Crystal record: CsTlO2 (R-3m)

The starting structure is a calculated one from the Materials Cloud three-dimensional crystals database, as copied in the data set Massive Atomic Diversity.

How was it computed?
Structure relaxed by r2SCAN in our DFT code. Also run on that structure: the hybrid HSE06 (VASP) and all-electron PBEsol+SOC (FLEUR). Relaxed separately: PBEsol (VASP).

Computing times, on virtual CPUs of a shared AMD EPYC server
Method | k-points | One run
r2SCAN (our DFT code) | 9×9×9 | 31 s on 1 CPU
PBEsol (VASP) | 9×9×9 | not given
PBEsol+SOC (FLEUR) | 9×9×9 | not given
mTASK (VASP) | 9×9×9 | not given
r2SCAN+D3(BJ)-ATM (our DFT code) | 9×9×9 | 14 s on 1 CPU
M05 (VASP) | 5×5×5 | not given
HSE06 (VASP) | 5×5×5 | not given
One run is the wall time to compute the 4-atom cell from scratch, at fixed geometry with those k-points, plus any analysis of its bands, orbitals and charges, which differs between methods.

Where are the atoms?
The crystal is trigonal (R-3m). Its primitive cell in extended XYZ format, in Å:
4
Lattice="1.7757 -3.0755 0 3.5513 0 0 -1.7757 1.0252 6.7051" pbc="T T T"
O 0 0 4.5
O 3.551 -2.05 2.205
Cs 0 0 0
Tl 1.776 -1.025 3.353

Cs has 6 O at 3.01 Å; Tl has 6 O at 2.35 Å.

What is known of its stability?
At 0 K, r2SCAN finds no imaginary vibration at the zone centre, though the machine-learned potential SevenNet-0 finds it unstable against strain.

What does the calculation predict?
Band gap (eV): r2SCAN gives 1.40, HSE06 gives 2.09, PBEsol gives 1.07, PBEsol+SOC gives 1.02
Formation energy (eV/atom): r2SCAN gives −1.051, PBEsol gives −1.028
Volume per atom (Å³): r2SCAN gives 18.31, PBEsol gives 18.00
Mean static permittivity: r2SCAN gives 16.4
Bulk modulus (GPa): PBEsol gives 79
Harmonic-mean electron mass (m_e): r2SCAN gives 0.320, PBEsol gives 0.284, PBEsol+SOC gives 0.280
Long-wavelength refractive index: r2SCAN gives 2.26
Shear modulus (GPa): PBEsol gives 26
Debye temperature from elasticity (K): PBEsol gives 223

In r2SCAN the gap is indirect; the valence edge is mainly O p; the conduction edge is mainly O p and Cs s. M05 typically makes a semiconductor's gap 0.8 eV too wide. The hybrid M05 in the program VASP disagrees on the band gap, giving 3.31 eV.